Computed properties of Zr3Ti3GeSi2 (P-62m)

The starting structure is a calculated one from the Open Quantum Materials Database.

Method
r2SCAN: meta-GGA DFT (our DFT code), gave the structure
HSE06: hybrid DFT (our DFT code), at the r2SCAN geometry
PBEsol: plane-wave DFT (our DFT code), relaxed for itself
PET-OMAD-S: machine-learned potential, relaxed for itself

Computing times, on virtual CPUs of a shared AMD EPYC server
Method | k-points | One run
r2SCAN (our DFT code) | 5×5×9 | 45 s on 1 CPU
r2SCAN (VASP) | 5×5×9 | not given
PBEsol (our DFT code) | 5×5×9 | 29 s on 1 CPU
r2SCAN (our DFT code, second run) | 5×5×9 | 35 s on 1 CPU
MGGAC (VASP) | 5×5×9 | not given
HSE06 (our DFT code) | 5×5×9 | 1.8 min on 6 CPUs
PET-OMAD-S | n/a | under 1 s on 1 CPU
One run is the wall time to compute the 9-atom cell from scratch, at fixed geometry with those k-points, plus any analysis of its bands, orbitals and charges, which differs between methods.

HSE06 tends to make a metal's bands too wide and its moments too large, so a GGA is often nearer to measurement. The density of states is a broadened average over interpolated bands, and can be 20% or more from the value at the Fermi level itself.

Structure
data_Zr3Ti3GeSi2
_symmetry_space_group_name_H-M 'P-62m'
_symmetry_Int_Tables_number 189
_cell_length_a 7.068
_cell_length_b 7.068
_cell_length_c 3.696
_cell_angle_alpha 90
_cell_angle_beta 90
_cell_angle_gamma 120
loop_
_atom_site_label
_atom_site_fract_x
_atom_site_fract_y
_atom_site_fract_z
Si1 0.3333 0.6667 0.5
Ti1 0 0.7468 0.5
Ge1 0 0 0
Zr1 0 0.4079 0

Properties
Property | r2SCAN | HSE06 | PBEsol | PET-OMAD-S
Formation energy (eV/atom) | −0.831 | n/a | −0.834 | −0.816
Volume per atom (Å³) | 17.77 | n/a | 17.32 | 17.39
Bulk modulus (GPa) | n/a | n/a | 145 | 123
Density of states at E_F (states/eV per atom) | 0.59 | 0.44 | 0.67 | n/a
Shear modulus (GPa) | n/a | n/a | 87 | 67
Debye temperature from elasticity (K) | n/a | n/a | 495 | 436
Highest phonon at Γ (cm⁻¹) | n/a | n/a | 351 | 334

It has no band gap in r2SCAN, and the states at the Fermi level are mainly Ti d and Zr d. It has none in HSE06 either.

Stability
At 0 K, PBEsol finds no imaginary vibration at the zone centre.